Trigonal Nb4CNO2 from first principles

This crystal was derived from Nb2CO (R-3m; itself made from VN by substitution) by making a 1 + 1 superlattice of C and N (0001) planes ({111} on the underlying cubic axes).

PBEsol: plane-wave DFT (VASP), gave the structure
MACE-MPA-0: machine-learned potential, relaxed for itself
r2SCAN: meta-GGA DFT (VASP), at the PBEsol geometry

Computing times, on virtual CPUs of a shared server
Method | k-points | One run
PBEsol (VASP) | 13×13×13 | 3.1 min on 8 CPUs
r2SCAN (VASP) | 13×13×13 | 10 min on 8 CPUs
MACE-MPA-0 | n/a | under 1 s on 1 CPU
One run is the wall time to compute the 8-atom cell from scratch, at fixed geometry with those k-points, plus any analysis of its bands, orbitals and charges, which differs between methods.

A machine-learned potential finds that this structure, once disturbed, distorts and gains at least 70 meV per atom. The density of states is a broadened average over interpolated bands, and can be 20% or more from the value at the Fermi level itself. The formation energy's elemental references include diamond-cubic C.

The crystal is trigonal (R-3m). Its primitive cell in POSCAR format:
Nb4CNO2
1.0
1.5951 -2.7628 0
-3.1902 0 0
-1.5951 -0.9209 -10.0785
N C O Nb
1 1 2 4
Direct
0.75 0.5 0.75
0.25 0.5 0.25
0.0029 0.0059 0.9912
0.4971 0.9941 0.5088
0.118 0.236 0.646
0.6195 0.239 0.1415
0.382 0.764 0.854
0.8805 0.761 0.3585

At 0 K, MACE-MPA-0 finds it unstable against strain.

Formation energy (eV/atom): PBEsol gives −1.348, MACE-MPA-0 gives −1.240
Volume per atom (Å³): PBEsol gives 11.10, MACE-MPA-0 gives 11.48
Density of states within 0.4 eV of E_F (states/eV per atom): PBEsol gives 0.44, r2SCAN gives 0.39

It has no band gap in PBEsol, and the states at the Fermi level are mainly Nb d.